Monoclinic Ti2V6C4AsP3 from first principles

Ti2V6C4AsP3 was modelled from TiV3C2P2 (P3m1) by replacing 25% of the P by As in an ordered pattern.

Our DFT code relaxed the cell in r2SCAN, with our DFT code's soft PAW datasets, plane waves to 500 eV, Gaussian smearing of 0.1 eV. That geometry also served for the hybrid HSE06 (our DFT code). A copy was also relaxed with PBEsol (our DFT code).

Computing times, on virtual CPUs of a shared AMD EPYC server
Method | k-points | One run
r2SCAN (our DFT code) | 10×10×10 | 6.7 min on 8 CPUs
r2SCAN (VASP) | 10×10×10 | not given
PBEsol (our DFT code) | 10×10×10 | 4.4 min on 2 CPUs
HSE06 (our DFT code) | 10×10×10 | 3.9 min on 16 CPUs
PBEsol+DMFT (w2dynamics) | 12×6×12 | not given
One run is the wall time to compute the 16-atom cell from scratch, at fixed geometry with those k-points, plus any analysis of its bands, orbitals and charges, which differs between methods. DMFT's k-points and times are for primitive cells, which can have fewer atoms, and one run covers its bands and all the iterations of its loop.

The formation energy's elemental references include diamond-cubic C and orthorhombic P. HSE06 tends to make a metal's bands too wide and its moments too large, so a GGA is often nearer to measurement. The density of states is a broadened average over interpolated bands, and can be 20% or more from the value at the Fermi level itself. A review of the runs doubts the density of states, as the average over energy may be far from the value at the Fermi level itself, and can even change the other way.

data_Ti2V6C4AsP3
_symmetry_space_group_name_H-M 'Cm'
_symmetry_Int_Tables_number 8
_cell_length_a 22.808
_cell_length_b 3.103
_cell_length_c 5.378
_cell_angle_alpha 90
_cell_angle_beta 103.63
_cell_angle_gamma 90
loop_
_atom_site_label
_atom_site_fract_x
_atom_site_fract_y
_atom_site_fract_z
C1 0.7021 0 0.3688
C2 0.2007 0 0.8673
C3 0.9482 0 0.6151
C4 0.4493 0 0.1158
As1 0.3248 0 0.3239
P1 0.825 0 0.8265
P2 0.0804 0 0.4137
P3 0.5807 0 0.9138
Ti1 0.0011 0 0.0002
Ti2 0.5005 0 0.5016
V1 0.1535 0 0.1545
V2 0.6529 0 0.6518
V3 0.2485 0 0.5891
V4 0.7472 0 0.073
V5 0.4004 0 0.7405
V6 0.9017 0 0.228

Property | r2SCAN | HSE06 | PBEsol
Formation energy (eV/atom) | −0.870 | n/a | −0.852
Volume per atom (Å³) | 11.56 | n/a | 11.29
Density of states within 0.4 eV of E_F (states/eV per atom) | 0.39 | 0.29 | 0.40

It has no band gap in r2SCAN, and the states at the Fermi level are mainly V d. It has none in HSE06 either. Dynamical mean-field theory (PBEsol+DMFT in w2dynamics; U = 3.7 eV and J = 0.57 eV on Ti d; U = 4.9 eV and J = 0.64 eV on V d; a static U of 2 eV on As p and 2 eV on P p) describes the paramagnet at 600 K. Such results depend on U and J, and some true Mott insulators stay metals. The paramagnet is a Fermi liquid. It has a mass enhancement of 1.2 and no large unscreened d moment.

At 0 K, the machine-learned potential PET-OMat-S finds no imaginary vibration in a supercell of 64 atoms. Its r2SCAN energy of mixing from TiV3C2P2 and TiV3C2As2 in the P3m1 structure is +6 meV/atom.